Relaxed structures: FeRh

The amount of Mn in FeRh was varied, by putting it in place of one Fe atom in cells of 32, 16 and 8 atoms. In each cell the atoms and the lattice relaxed.

Mn substituting for Fe in FeRh (Pm-3m), 6.25% Mn, spin-polarized, relaxed in PBE (Quantum ESPRESSO):
{"group": "Fm-3m", "cell": {"a": 12.064}, "sites": [["Fe", "4b", 0, 0, 0.5], ["Fe", "8c", 0.25, 0.25, 0.25], ["Fe", "24d", 0, 0.25, 0.25], ["Fe", "24e", 0, 0, 0.2491], ["Mn", "4a", 0, 0, 0], ["Rh", "32f", 0.1245, 0.1245, 0.3755], ["Rh", "32f", 0.1261, 0.1261, 0.1261]]}

Mn substituting for Fe in FeRh (Pm-3m), 12.5% Mn, spin-polarized, relaxed in PBE (Quantum ESPRESSO):
{"group": "Pm-3m", "cell": {"a": 6.038}, "sites": [["Fe", "1b", 0.5, 0.5, 0.5], ["Fe", "3c", 0, 0.5, 0.5], ["Fe", "3d", 0, 0, 0.5], ["Mn", "1a", 0, 0, 0], ["Rh", "8g", 0.2514, 0.2514, 0.2514]]}

Mn substituting for Fe in FeRh (Pm-3m), 25% Mn, spin-polarized, relaxed in PBE (Quantum ESPRESSO):
{"group": "Im-3m", "cell": {"a": 6.051}, "sites": [["Fe", "6b", 0, 0, 0.5], ["Mn", "2a", 0, 0, 0], ["Rh", "8c", 0.25, 0.25, 0.25]]}
